Relaxed structures: Zn6S2Se3Te

In Zn6S2Se3Te, a fraction x of the Zn atoms was replaced by Mg. Every composition used one cell of 12 atoms with 6 of these sites, and the atoms and the lattice relaxed.

MgZn5S2Se3Te (Pm), relaxed in PBEsol (VASP):
{"group": "Pm", "cell": {"a": 6.912, "b": 4.007, "c": 9.863, "beta": 90.1}, "sites": [["Mg", "1b", 0.5257, 0.5, 0.2678], ["S", "1b", 0.5016, 0.5, 0.5139], ["S", "1b", 0.8289, 0.5, 0.8301], ["Se", "1a", 0.3348, 0, 0.8258], ["Se", "1a", 0.6711, 0, 0.1543], ["Se", "1a", 0.9937, 0, 0.5082], ["Te", "1b", 0.165, 0.5, 0.1625], ["Zn", "1a", 0.3396, 0, 0.5792], ["Zn", "1a", 0.6761, 0, 0.9054], ["Zn", "1a", 0.9847, 0, 0.2601], ["Zn", "1b", 0.1552, 0.5, 0.8991], ["Zn", "1b", 0.8236, 0.5, 0.5936]]}

Mg3Zn3S2Se3Te (Pm), relaxed in PBEsol (VASP):
{"group": "Pm", "cell": {"a": 7.083, "b": 4.07, "c": 9.988, "beta": 90.54}, "sites": [["Mg", "1a", 0.3484, 0, 0.5706], ["Mg", "1a", 0.6791, 0, 0.912], ["Mg", "1a", 0.9777, 0, 0.2677], ["S", "1b", 0.5162, 0.5, 0.4964], ["S", "1b", 0.8392, 0.5, 0.829], ["Se", "1a", 0.3323, 0, 0.8259], ["Se", "1a", 0.6522, 0, 0.1694], ["Se", "1a", 0.9883, 0, 0.5204], ["Te", "1b", 0.1732, 0.5, 0.1582], ["Zn", "1b", 0.1603, 0.5, 0.8952], ["Zn", "1b", 0.511, 0.5, 0.2611], ["Zn", "1b", 0.8221, 0.5, 0.594]]}

Mg5ZnS2Se3Te (Pm), relaxed in PBEsol (VASP):
{"group": "Pm", "cell": {"a": 7.203, "b": 4.146, "c": 10.161, "beta": 90.31}, "sites": [["Mg", "1a", 0.347, 0, 0.5724], ["Mg", "1a", 0.6766, 0, 0.9067], ["Mg", "1a", 0.9791, 0, 0.2702], ["Mg", "1b", 0.1556, 0.5, 0.8933], ["Mg", "1b", 0.5214, 0.5, 0.2627], ["S", "1b", 0.5155, 0.5, 0.5045], ["S", "1b", 0.8266, 0.5, 0.8251], ["Se", "1a", 0.3389, 0, 0.8226], ["Se", "1a", 0.6648, 0, 0.1608], ["Se", "1a", 0.9857, 0, 0.5217], ["Te", "1b", 0.1684, 0.5, 0.1656], ["Zn", "1b", 0.8204, 0.5, 0.5944]]}

Mg6S2Se3Te (Pm), relaxed in PBEsol (VASP):
{"group": "Pm", "cell": {"a": 7.245, "b": 4.187, "c": 10.255, "beta": 90.22}, "sites": [["Mg", "1a", 0.3448, 0, 0.4282], ["Mg", "1a", 0.6762, 0, 0.0867], ["Mg", "1a", 0.9829, 0, 0.7342], ["Mg", "1b", 0.1585, 0.5, 0.1077], ["Mg", "1b", 0.5171, 0.5, 0.7377], ["Mg", "1b", 0.8187, 0.5, 0.4052], ["S", "1b", 0.5039, 0.5, 0.4983], ["S", "1b", 0.8272, 0.5, 0.1656], ["Se", "1a", 0.342, 0, 0.1786], ["Se", "1a", 0.6645, 0, 0.8344], ["Se", "1a", 0.9948, 0, 0.485], ["Te", "1b", 0.1695, 0.5, 0.8384]]}
